Crystal record: BaAu4Bi (F-43m)

The starting structure is a calculated one from the Alexandria database (agm001170940).

How was it computed?
The geometry is from r2SCAN (our DFT code, 500 eV cutoff) under symmetry constraints. Values from PBEsol (our DFT code), the machine-learned potential MACE-MPA-0 and the hybrid HSE06 (our DFT code) follow a separate relaxation.

Computing times, on virtual CPUs of a shared Intel Xeon server
Method | k-points | One run
r2SCAN (our DFT code) | 7×7×7 | 53 s on 1 CPU
r2SCAN (VASP) | 7×7×7 | not given
PBEsol (our DFT code) | 7×7×7 | 27 s on 1 CPU
MS1 (VASP) | 7×7×7 | not given
r2SCAN+D3(BJ)-ATM (our DFT code) | 7×7×7 | 37 s on 1 CPU
HSE06 (our DFT code) | 7×7×7 | 1.7 min on 8 CPUs
HISS (our DFT code) | 7×7×7 | 94 s on 8 CPUs
MACE-MPA-0 | n/a | under 1 s on 1 CPU
One run is the wall time to compute the 6-atom cell from scratch, at fixed geometry with those k-points, plus any analysis of its bands, orbitals and charges, which differs between methods.

HSE06 tends to make a metal's bands too wide and its moments too large, so a GGA is often nearer to measurement. The density of states is a broadened average over interpolated bands, and can be 20% or more from the value at the Fermi level itself. The k-mesh alone can make changes of about 3% in the density of states, so its trend here is hardly resolved.

Where are the atoms?
{"space_group": "F-43m (No. 216)", "abc_angstrom": [8.214, 8.214, 8.214], "angles": [90, 90, 90], "sites": [["Ba", "4a", 0, 0, 0], ["Au", "16e", 0.125, 0.125, 0.375], ["Bi", "4d", 0.25, 0.25, 0.75]]}

What does the calculation predict?
Property | r2SCAN | PBEsol | MACE-MPA-0 | HSE06
Formation energy (eV/atom) | −0.404 | −0.395 | −0.393 | −0.398
Bulk modulus (GPa) | n/a | 96 | 70 | 82
Density of states within 0.4 eV of E_F (states/eV per atom) | 0.30 | 0.31 | n/a | 0.25
Shear modulus (GPa) | n/a | 25 | 13 | 23

What is known of its stability?
At 0 K, PBEsol finds no imaginary vibration at the zone centre.